RbAlS2 (Immm)

The starting structure is a calculated one, made by putting other elements into a structure from the Materials Project or the Crystallography Open Database and relaxing it with the learned potential PET-OMat.

Method
VASP relaxed the cell in HSE06, with PBE PAW potentials (Al, S, Rb_sv), a 450 eV cutoff, Gaussian smearing of 0.02 eV, 25% exact exchange screened at 0.2 1/Å, and energies, forces and stresses corrected to twice the k-points along each axis by r2SCAN's change. A copy was also relaxed with r2SCAN (VASP).

Computing times, on virtual CPUs of a shared Intel Xeon server
Method | k-points | One run
HSE06 (VASP) | 2×2×2 | 3.7 min on 1 CPU
r2SCAN (VASP) | 5×5×5 | 5 min on 1 CPU
r2SCAN+D3(BJ) (VASP) | 5×5×5 | 6.6 min on 1 CPU
TASK (VASP) | 5×5×5 | 4.7 min on 1 CPU
r2SCAN0 (VASP) | 3×3×3 | 1.7 min on 8 CPUs
HSE06+BSE (VASP) | 5×5×5 | 24 min on 16 CPUs
One run is the wall time to compute the 8-atom cell from scratch, at fixed geometry with those k-points, plus any analysis of its bands, orbitals and charges, which differs between methods. Semilocal runs correct the energies, forces and stresses of HSE06 (VASP) for a coarse k-mesh, and a single run's time leaves them out. The time of a method with +BSE in its name includes its semilocal bands and screening, but not the run whose gap it borrows.

A machine-learned potential finds that this structure, once disturbed, distorts and gains at least 17 meV per atom. The formation energy's elemental references include the S8 molecule. Optical values are for the mean permittivity over polarisations, from direct transitions, broadened by 0.1 eV or more, and lack excitons, local fields and phonons. They have a k-mesh of their own (8×8×8), which can leave them a few per cent off. For HSE06 they come from its own bands, often on a coarser mesh. The onset of absorption is not the band gap. In tests on known crystals, it was typically 23% too low in PBEsol and 8% too low in r2SCAN, but 9% too high with the hybrid HSE06. The HSE06 k-mesh is coarse, which can put its gap about 0.1 eV off.

Properties
Method | Band gap (eV) | Formation energy (eV/atom) | Volume per atom (Å³) | Onset of strong absorption (10 per μm), in eV
HSE06 | 4.04 | −1.411 | 29.78 | 5.52
r2SCAN | 3.64 | −1.510 | 28.91 | 4.97

In HSE06 the gap is direct; the valence edge is mainly S p; the conduction edge is mainly S s and Rb s. TASK in the program VASP disagrees on the band gap, giving 5.60 eV. Local-orbital LDA in the program SIESTA disagrees on the volume per atom, giving 26.07 Å³. Excitons were added by the Bethe-Salpeter equation (HSE06+BSE, in VASP), on PBEsol bands moved rigidly to the gap of HSE06. The equation's k-mesh and limited bands can put its refractive index 5% off, or 10% near the absorption edge. HSE06's gap is often 1 to 3 eV too narrow in a wide-gap crystal, and about 1 eV in a thin film, which puts the excitons too low by as much, and an index up to 15% too high. In HSE06+BSE, the mean refractive index at 589 nm is 2.05.

Stability
At 0 K, PBEsol in the program GPAW finds it unstable, with imaginary vibration at the zone centre (down to 41i cm⁻¹). In HSE06 another structure, of space group C2/c, lies 18 meV/atom lower.

Structure
data_RbAlS2
_symmetry_space_group_name_H-M 'Immm'
_symmetry_Int_Tables_number 71
_cell_length_a 5.715
_cell_length_b 7.057
_cell_length_c 11.813
_cell_angle_alpha 90
_cell_angle_beta 90
_cell_angle_gamma 90
loop_
_atom_site_label
_atom_site_fract_x
_atom_site_fract_y
_atom_site_fract_z
Al1 0.2473 0 0
S1 0 0.2457 0
S2 0.5 0 0.147
Rb1 0 0 0.313